Tetragonal InZnGa6 from first principles

InZnGa6 was modelled from MgZnGa6 (P4/mmm) by replacing Mg by In.

Our DFT code relaxed the cell in r2SCAN, with our DFT code's soft PAW datasets, plane waves to 500 eV, Gaussian smearing of 0.1 eV. A copy was also relaxed with the hybrid HSE06 (our DFT code), PBEsol (our DFT code) and the machine-learned potential PET-OMat-S.

Computing times, on virtual CPUs of a shared Intel Xeon server
Method | k-points | One run
r2SCAN (our DFT code) | 10×10×5 | 96 s on 1 CPU
r2SCAN (GPAW) | 10×10×5 | not given
PBEsol (our DFT code) | 10×10×5 | 68 s on 1 CPU
r2SCAN+D3(BJ) (our DFT code) | 10×10×5 | 1.8 min on 4 CPUs
HSE06 (our DFT code) | 8×8×4 | 88 s on 6 CPUs
PET-OMat-S | n/a | under 1 s on 1 CPU
One run is the wall time to compute the 8-atom cell from scratch, at fixed geometry with those k-points, plus any analysis of its bands, orbitals and charges, which differs between methods.

A machine-learned potential finds that this structure, once disturbed, distorts and gains at least 8 meV per atom. HSE06 tends to make a metal's bands too wide and its moments too large, so a GGA is often nearer to measurement. The density of states is a broadened average over interpolated bands, and can be 20% or more from the value at the Fermi level itself.

The crystal is tetragonal (P4/mmm). Its primitive cell in POSCAR format:
InZnGa6
1.0
4.0725 0 0
0 4.0725 0
0 0 8.9246
In Zn Ga
1 1 6
Direct
0 0 0
0 0 0.5
0.5 0.5 0
0.5 0.5 0.5
0 0.5 0.2699
0 0.5 0.7301
0.5 0 0.2699
0.5 0 0.7301

Property | r2SCAN | HSE06 | PBEsol | PET-OMat-S
Formation energy (eV/atom) | 0.136 | 0.068 | 0.046 | 0.042
Volume per atom (Å³) | 18.50 | 19.17 | 18.28 | 19.68
Density of states at E_F (states/eV per atom) | 0.32 | 0.27 | 0.34 | n/a
Highest phonon at Γ (cm⁻¹) | 155 | 158 | 158 | 137

It has no band gap in r2SCAN, and the states at the Fermi level are mainly Ga p and Ga s. It has none in HSE06 either.

At 0 K, r2SCAN finds it unstable, with imaginary vibration at the zone centre (down to 58i cm⁻¹). In r2SCAN it is unstable against its elements.